Relaxed structures: In8P7As

One point defect at a time was put into In8P7As: P vacancy (site 3 of 4); In vacancy (site 3 of 4). The perfect cell has 32 atoms. Its lattice was held, and the atoms relaxed.

In8P7As (Pmmm), relaxed in r2SCAN:
{"group": "Pmmm", "cell": {"a": 3.893, "b": 7.772, "c": 11.114}, "sites": [["As", "1f", 0.5, 0.5, 0], ["In", "2m", 0, 0.2419, 0], ["In", "2n", 0, 0.2485, 0.5], ["In", "2s", 0.5, 0, 0.252], ["In", "2t", 0.5, 0.5, 0.2546], ["P", "1b", 0.5, 0, 0], ["P", "1d", 0.5, 0, 0.5], ["P", "1h", 0.5, 0.5, 0.5], ["P", "4u", 0, 0.2491, 0.2509]]}

In8P7As (Pmmm), relaxed in PBEsol:
{"group": "Pmmm", "cell": {"a": 3.872, "b": 7.749, "c": 10.986}, "sites": [["As", "1f", 0.5, 0.5, 0], ["In", "2m", 0, 0.2414, 0], ["In", "2n", 0, 0.2487, 0.5], ["In", "2s", 0.5, 0, 0.2516], ["In", "2t", 0.5, 0.5, 0.2548], ["P", "1b", 0.5, 0, 0], ["P", "1d", 0.5, 0, 0.5], ["P", "1h", 0.5, 0.5, 0.5], ["P", "4u", 0, 0.2493, 0.2508]]}

A neutral P vacancy (site 3 of 4) in In8P7As (Pmmm), 32-atom cell, relaxed in r2SCAN:
{"group": "Cmmm", "cell": {"a": 7.786, "b": 22.228, "c": 7.772}, "sites": [["As", "2c", 0, 0.5, 0.5], ["As", "2d", 0, 0, 0.5], ["In", "4i", 0, 0.1231, 0], ["In", "4i", 0, 0.3643, 0], ["In", "4j", 0, 0.1269, 0.5], ["In", "4j", 0, 0.3746, 0.5], ["In", "8m", 0.25, 0.25, 0.2486], ["In", "8o", 0.2426, 0, 0.2513], ["P", "2a", 0, 0, 0], ["P", "4i", 0, 0.2452, 0], ["P", "4j", 0, 0.2488, 0.5], ["P", "16r", 0.2434, 0.3787, 0.2433]]}

A neutral P vacancy (site 3 of 4) in In8P7As (Pmmm), 32-atom cell, relaxed in PBEsol:
{"group": "Cmmm", "cell": {"a": 7.744, "b": 21.972, "c": 7.749}, "sites": [["As", "2c", 0, 0.5, 0.5], ["As", "2d", 0, 0, 0.5], ["In", "4i", 0, 0.1342, 0], ["In", "4i", 0, 0.3767, 0], ["In", "4j", 0, 0.1259, 0.5], ["In", "4j", 0, 0.3733, 0.5], ["In", "8m", 0.25, 0.25, 0.2482], ["In", "8o", 0.2449, 0.5, 0.2481], ["P", "2b", 0, 0.5, 0], ["P", "4i", 0, 0.2547, 0], ["P", "4j", 0, 0.2512, 0.5], ["P", "16r", 0.2437, 0.1218, 0.2434]]}

A neutral In vacancy (site 3 of 4) in In8P7As (Pmmm), 32-atom cell, relaxed in r2SCAN:
{"group": "Cmm2", "cell": {"a": 7.786, "b": 22.228, "c": 7.772}, "sites": [["As", "4c", 0.25, 0.25, 0.4969], ["In", "2a", 0, 0, 0.2486], ["In", "2a", 0, 0, 0.7502], ["In", "2b", 0, 0.5, 0.2475], ["In", "4e", 0, 0.249, 0.7592], ["In", "4e", 0, 0.251, 0.2412], ["In", "8f", 0.2469, 0.3787, 0.5032], ["In", "8f", 0.2483, 0.377, 0.9986], ["P", "4c", 0.25, 0.25, 0.0029], ["P", "4d", 0.2388, 0, 0.4893], ["P", "4d", 0.2394, 0, 0.008], ["P", "4e", 0, 0.1272, 0.7474], ["P", "4e", 0, 0.1292, 0.2459], ["P", "4e", 0, 0.3674, 0.7543], ["P", "4e", 0, 0.3752, 0.2525]]}

A neutral In vacancy (site 3 of 4) in In8P7As (Pmmm), 32-atom cell, relaxed in PBEsol:
{"group": "Cmm2", "cell": {"a": 7.744, "b": 21.972, "c": 7.749}, "sites": [["As", "4c", 0.25, 0.25, 0.4973], ["In", "2a", 0, 0, 0.2469], ["In", "2b", 0, 0.5, 0.2463], ["In", "2b", 0, 0.5, 0.749], ["In", "4e", 0, 0.2488, 0.2404], ["In", "4e", 0, 0.2505, 0.7589], ["In", "8f", 0.2471, 0.1214, 0.5039], ["In", "8f", 0.2483, 0.1233, 0.9993], ["P", "4c", 0.25, 0.25, 0.0018], ["P", "4d", 0.2386, 0.5, 0.4874], ["P", "4d", 0.2404, 0.5, 0.0066], ["P", "4e", 0, 0.125, 0.251], ["P", "4e", 0, 0.1311, 0.7527], ["P", "4e", 0, 0.371, 0.25], ["P", "4e", 0, 0.3734, 0.7508]]}
